Crystal record: CsRb3Hg4 (P1)

CsRb3Hg4 was modelled from CsHg (P-1) by replacing 75% of the Cs by Rb in an ordered pattern.

Method
The geometry is from r2SCAN (500 eV cutoff). Single-point runs followed with the hybrid HSE12s+SOC. Values from the hybrid HSE06 and PBEsol follow a separate relaxation.

Computing times, on virtual CPUs of a shared AMD EPYC server
Method | k-points | One run
r2SCAN | 5×5×5 | 2.4 min on 2 CPUs
PBEsol | 5×5×5 | 2.4 min on 1 CPU
HSE12s+SOC | 4×4×4 | 7.3 min on 16 CPUs
HSE06 | 4×4×4 | 2.6 min on 4 CPUs
One run is the wall time to compute the 8-atom cell from scratch, at fixed geometry with those k-points, plus any analysis of its bands, orbitals and charges, which differs between methods.

HSE06 tends to make a metal's bands too wide and its moments too large, so a GGA is often nearer to measurement. HSE12s+SOC tends to make a metal's bands too wide and its moments too large, so a GGA is often nearer to measurement. HSE12s is a refit of the screened hybrid HSE06, with more exact exchange of half the range. The density of states is a broadened average over interpolated bands, and can be 20% or more from the value at the Fermi level itself.

Structure
The crystal is triclinic (P1). Its primitive cell in POSCAR format:
CsRb3Hg4
1.0
6.9902 0.1398 0.1049
-0.0754 7.3664 -0.0635
-1.6881 -2.4281 6.8675
Rb Cs Hg
3 1 4
Direct
0.1853 0.2913 0.1407
0.8165 0.7045 0.8594
0.7308 0.1569 0.4384
0.2505 0.846 0.556
0.3118 0.3987 0.7132
0.6962 0.6014 0.2899
0.366 0.7587 0.0606
0.6429 0.2424 0.9419

Properties
Formation energy (eV/atom): r2SCAN gives −0.252, HSE06 gives −0.215, PBEsol gives −0.213
Volume per atom (Å³): r2SCAN gives 44.24, HSE06 gives 47.57, PBEsol gives 42.22
Density of states within 0.4 eV of E_F (states/eV per atom): r2SCAN gives 0.60, HSE06 gives 0.52, PBEsol gives 0.59, HSE12s+SOC gives 0.55

It has no band gap in r2SCAN, and the states at the Fermi level are mainly Hg p and Rb s. It has none in HSE12s+SOC or HSE06 either.

Stability
At 0 K, the machine-learned potential PET-MAD-S 1.6 finds no imaginary vibration in a supercell of 64 atoms.